Ba3Au2Ge4 (C2/m)

The starting structure is a calculated one from the Alexandria database (agm005596731).

How was it computed?
r2SCAN: meta-GGA DFT (our DFT code), gave the structure
HSE06: hybrid DFT (our DFT code), at the r2SCAN geometry
PBEsol: plane-wave DFT (our DFT code), relaxed for itself
PET-OMat-S: machine-learned potential, relaxed for itself

Computing times, on virtual CPUs of a shared AMD EPYC server
Method | k-points | One run
r2SCAN (our DFT code) | 8×8×4 | 2.5 min on 1 CPU
r2SCAN (VASP) | 8×8×4 | not given
PBEsol (our DFT code) | 8×8×4 | 84 s on 1 CPU
r2SCAN+SOC (our DFT code) | 8×8×4 | 1.8 min on 4 CPUs
TM (VASP) | 8×8×4 | not given
HSE06 (our DFT code) | 8×8×4 | 89 s on 12 CPUs
PET-OMat-S | n/a | under 1 s on 1 CPU
One run is the wall time to compute the 9-atom cell from scratch, at fixed geometry with those k-points, plus any analysis of its bands, orbitals and charges, which differs between methods.

HSE06 tends to make a metal's bands too wide and its moments too large, so a GGA is often nearer to measurement. The density of states is a broadened average over interpolated bands, and can be 20% or more from the value at the Fermi level itself.

Where are the atoms?
The crystal is monoclinic (C2/m). Its primitive cell in extended XYZ format, in Å:
9
Lattice="6.2853 -2.2221 0.0195 6.2853 2.2221 0.0195 -0.8422 0 9.096" pbc="T T T"
Ge 0.33 0 3.551
Ge 11.399 0 5.584
Ge 2.694 0 8.55
Ge 9.034 0 0.585
Ba 0 0 0
Ba 3.897 0 3.04
Ba 7.832 0 6.095
Au 4.322 0 6.556
Au 7.406 0 2.579

What is known of its stability?
At 0 K, PBEsol finds no imaginary vibration at the zone centre.

What does the calculation predict?
Property | r2SCAN | HSE06 | PBEsol | PET-OMat-S
Formation energy (eV/atom) | −0.723 | n/a | −0.667 | −0.637
Volume per atom (Å³) | 28.24 | n/a | 27.26 | 28.76
Bulk modulus (GPa) | n/a | n/a | 53 | 46
Density of states at E_F (states/eV per atom) | 0.53 | 0.47 | 0.58 | n/a
Shear modulus (GPa) | n/a | n/a | 29 | 25
Debye temperature from elasticity (K) | n/a | n/a | 218 | 205
Highest phonon at Γ (cm⁻¹) | n/a | n/a | 216 | 208

It has no band gap in r2SCAN. It has none in HSE06 either.